Crystal record: Ba2AgAu (Fm-3m)

Ba2AgAu was modelled from Ba2HgCd (Fm-3m) by replacing Cd by Au, then replacing Hg by Ag.

PBE: plane-wave DFT (GPAW), gave the structure
MACE-MPA-0: machine-learned potential, relaxed for itself

Computing times, on virtual CPUs of a shared server
Method | k-points | One run
PBE (GPAW) | 8×8×8 | 58 s on 2 CPUs
r2SCAN (Quantum ESPRESSO) | 8×8×8 | not given
MACE-MPA-0 | n/a | under 1 s on 1 CPU
One run is the wall time to compute the 4-atom cell from scratch, at fixed geometry with those k-points, plus any analysis of its bands, orbitals and charges, which differs between methods.

The density of states is a broadened average over interpolated bands, and can be 20% or more from the value at the Fermi level itself.

data_Ba2AgAu
_symmetry_space_group_name_H-M 'Fm-3m'
_symmetry_Int_Tables_number 225
_cell_length_a 8.142
_cell_length_b 8.142
_cell_length_c 8.142
_cell_angle_alpha 90
_cell_angle_beta 90
_cell_angle_gamma 90
loop_
_atom_site_label
_atom_site_fract_x
_atom_site_fract_y
_atom_site_fract_z
Au1 0 0 0.5
Ba1 0.25 0.25 0.25
Ag1 0 0 0

Property | Method and value
Formation energy (eV/atom) | PBE gives −0.470, MACE-MPA-0 gives −0.466
Volume per atom (Å³) | PBE gives 33.73, MACE-MPA-0 gives 33.97
Bulk modulus (GPa) | MACE-MPA-0 gives 23
Density of states within 0.4 eV of E_F (states/eV per atom) | PBE gives 0.82

It has no band gap in PBE.

At 0 K, MACE-MPA-0 finds no imaginary vibration in a supercell of 32 atoms.